Computed properties of SnBi4S7 (P-3m1)

The starting structure is a calculated one, made by putting other elements into a structure from the Materials Project or the Crystallography Open Database and relaxing it with the learned potential PET-OMat.

How was it computed?
r2SCAN+rVV10: meta-GGA DFT (our DFT code), gave the structure
HSE06: hybrid DFT (VASP), at the r2SCAN+rVV10 geometry
rVV10: plane-wave DFT (our DFT code), relaxed for itself

Computing times, on virtual CPUs of a shared AMD EPYC server
Method | k-points | One run
r2SCAN+rVV10 (our DFT code) | 7×7×1 | 39 s on 1 CPU
rVV10 (our DFT code) | 7×7×1 | 27 s on 1 CPU
r2SCAN+SOC (our DFT code) | 7×7×1 | 50 s on 2 CPUs
HSE06 (VASP) | 4×4×1 | not given
PBE0 (our DFT code) | 4×4×1 | 61 s on 1 CPU
One run is the wall time to compute the 12-atom cell from scratch, at fixed geometry with those k-points, plus any analysis of its bands, orbitals and charges, which differs between methods.

Spin-orbit coupling is left out of the properties listed below, though the crystal holds Bi. The formation energy's elemental references include the S8 molecule.

Where are the atoms?
The crystal is trigonal (P-3m1). Its primitive cell in fractional coordinates:
a, b, c = 4.027, 4.027, 22.064 Å; α, β, γ = 90°, 90°, 120°
S 0 0 0.5
S 0 0 0.2262
S 0 0 0.7738
S 0.3333 0.6667 0.649
S 0.6667 0.3333 0.351
S 0.3333 0.6667 0.9234
S 0.6667 0.3333 0.0766
Sn 0 0 0
Bi 0.3333 0.6667 0.1619
Bi 0.6667 0.3333 0.8381
Bi 0.3333 0.6667 0.4157
Bi 0.6667 0.3333 0.5843

What does the calculation predict?
Band gap (eV): r2SCAN+rVV10 gives 0.79, HSE06 gives 1.12, rVV10 gives 0.51
Formation energy (eV/atom): r2SCAN+rVV10 gives −0.489, rVV10 gives −0.511
Volume per atom (Å³): r2SCAN+rVV10 gives 25.82, rVV10 gives 26.61
Bulk modulus (GPa): rVV10 gives 40

In r2SCAN+rVV10 the valence edge is mainly S p; the conduction edge is mainly Bi p and S s. PBE0 typically makes a semiconductor's gap 0.5 eV too wide. The hybrid PBE0 in our DFT code disagrees on the band gap, giving 1.62 eV. VdW-DF2 in the program VASP disagrees on the volume per atom, giving 28.86 Å³.

What is known of its stability?
At 0 K, r2SCAN+rVV10 finds no imaginary vibration at the zone centre.